Monoclinic HfSnZrTiS8 from first principles

This crystal was built from Hf2ZrTiS8 (P2/m; itself made from HfS2 by substitution) by replacing 50% of the Hf by Sn in an ordered pattern.

How was it computed?
The geometry is from PBE+D3(BJ) (GPAW, 550 eV cutoff) under symmetry constraints.

Computing times, on virtual CPUs of a shared server
Method | k-points | One run
PBE+D3(BJ) (GPAW) | 6×10×3 | 2.8 min on 8 CPUs
r2SCAN (VASP) | 6×10×3 | not given
One run is the wall time to compute the 12-atom cell from scratch, at fixed geometry with those k-points, plus any analysis of its bands, orbitals and charges, which differs between methods.

The density of states is a broadened average over interpolated bands, and can be 20% or more from the value at the Fermi level itself. The formation energy's elemental references include the S8 molecule.

Where are the atoms?
Monoclinic, P2/m (No. 10), with a = 6.249 Å, b = 3.570 Å, c = 11.307 Å, β = 90.5°
S 2n (0.171, 1/2, 0.6304), 2n (0.151, 1/2, 0.1238), 2m (0.332, 0, 0.3699), 2m (0.680, 0, 0.1270)
Ti 1a (0, 0, 0)
Zr 1c (0, 0, 1/2)
Sn 1e (1/2, 1/2, 0)
Hf 1h (1/2, 1/2, 1/2)

What does the calculation predict?
Formation energy (eV/atom): PBE+D3(BJ) gives −1.302
Volume per atom (Å³): PBE+D3(BJ) gives 21.02
Density of states within 0.4 eV of E_F (states/eV per atom): PBE+D3(BJ) gives 0.12

It has no band gap in PBE+D3(BJ), and the states at the Fermi level are mainly S p and Ti d.

What is known of its stability?
Its PBE+D3(BJ) energy of mixing from Hf2ZrTiS8 and Sn2ZrTiS8 in the P2/m structure is −6 meV/atom.